Relaxed structures: Sr4Ga6O12S

Biaxial strain was applied to Sr4Ga6O12S in the (001) plane. Positive strain is tensile. The atoms and the rest of the lattice relaxed, so that the only stress is the imposed one.

Sr4Ga6O12S (I-43m), +0.75% biaxial strain in the (001) plane, relaxed in r2SCAN (VASP):
{"group": "I-42m", "cell": {"a": 9.584, "c": 9.411}, "sites": [["Ga", "4d", 0, 0.5, 0.25], ["Ga", "8g", 0, 0.2491, 0.5], ["O", "8i", 0.1515, 0.1515, 0.5685], ["O", "16j", 0.0687, 0.3483, 0.3479], ["S", "2a", 0, 0, 0], ["Sr", "8i", 0.1795, 0.1795, 0.8245]]}

Sr4Ga6O12S (I-43m), +0.75% biaxial strain in the (001) plane, relaxed in PBEsol (VASP):
{"group": "I-42m", "cell": {"a": 9.546, "c": 9.371}, "sites": [["Ga", "4d", 0, 0.5, 0.25], ["Ga", "8g", 0, 0.249, 0.5], ["O", "8i", 0.1511, 0.1511, 0.571], ["O", "16j", 0.0712, 0.3488, 0.3484], ["S", "2a", 0, 0, 0], ["Sr", "8i", 0.1783, 0.1783, 0.8257]]}

Sr4Ga6O12S (I-43m), +1.5% biaxial strain in the (001) plane, relaxed in r2SCAN (VASP):
{"group": "I-42m", "cell": {"a": 9.655, "c": 9.305}, "sites": [["Ga", "4d", 0, 0.5, 0.25], ["Ga", "8g", 0, 0.2481, 0.5], ["O", "8i", 0.1513, 0.1513, 0.5682], ["O", "16j", 0.0685, 0.3485, 0.3476], ["S", "2a", 0, 0, 0], ["Sr", "8i", 0.181, 0.181, 0.8271]]}

Sr4Ga6O12S (I-43m), +1.5% biaxial strain in the (001) plane, relaxed in PBEsol (VASP):
{"group": "I-42m", "cell": {"a": 9.617, "c": 9.265}, "sites": [["Ga", "4d", 0, 0.5, 0.25], ["Ga", "8g", 0, 0.2482, 0.5], ["O", "8i", 0.1509, 0.1509, 0.5707], ["O", "16j", 0.071, 0.349, 0.3481], ["S", "2a", 0, 0, 0], ["Sr", "8i", 0.1798, 0.1798, 0.8283]]}

Sr4Ga6O12S (I-43m), +2.25% biaxial strain in the (001) plane, relaxed in r2SCAN (VASP):
{"group": "I-42m", "cell": {"a": 9.727, "c": 9.197}, "sites": [["Ga", "4d", 0, 0.5, 0.25], ["Ga", "8g", 0, 0.2472, 0.5], ["O", "8i", 0.151, 0.151, 0.5678], ["O", "16j", 0.0685, 0.3486, 0.3472], ["S", "2a", 0, 0, 0], ["Sr", "8i", 0.1824, 0.1824, 0.8298]]}

Sr4Ga6O12S (I-43m), +2.25% biaxial strain in the (001) plane, relaxed in PBEsol (VASP):
{"group": "I-42m", "cell": {"a": 9.688, "c": 9.157}, "sites": [["Ga", "4d", 0, 0.5, 0.25], ["Ga", "8g", 0, 0.2473, 0.5], ["O", "8i", 0.1507, 0.1507, 0.5703], ["O", "16j", 0.0709, 0.3491, 0.3477], ["S", "2a", 0, 0, 0], ["Sr", "8i", 0.1813, 0.1813, 0.8309]]}

Sr4Ga6O12S (I-43m), +2.25% biaxial strain in the (001) plane, other dimensions held, relaxed in r2SCAN (VASP):
{"group": "I-42m", "cell": {"a": 9.727, "c": 9.513}, "sites": [["Ga", "4d", 0, 0.5, 0.25], ["Ga", "8g", 0, 0.249, 0.5], ["O", "8i", 0.1511, 0.1511, 0.5657], ["O", "16j", 0.0661, 0.3488, 0.3482], ["S", "2a", 0, 0, 0], ["Sr", "8i", 0.182, 0.182, 0.8225]]}

Sr4Ga6O12S (I-43m), +2.25% biaxial strain in the (001) plane, other dimensions held, relaxed in PBEsol (VASP):
{"group": "I-42m", "cell": {"a": 9.688, "c": 9.475}, "sites": [["Ga", "4d", 0, 0.5, 0.25], ["Ga", "8g", 0, 0.249, 0.5], ["O", "8i", 0.1507, 0.1507, 0.5684], ["O", "16j", 0.0688, 0.3492, 0.3487], ["S", "2a", 0, 0, 0], ["Sr", "8i", 0.1807, 0.1807, 0.8238]]}
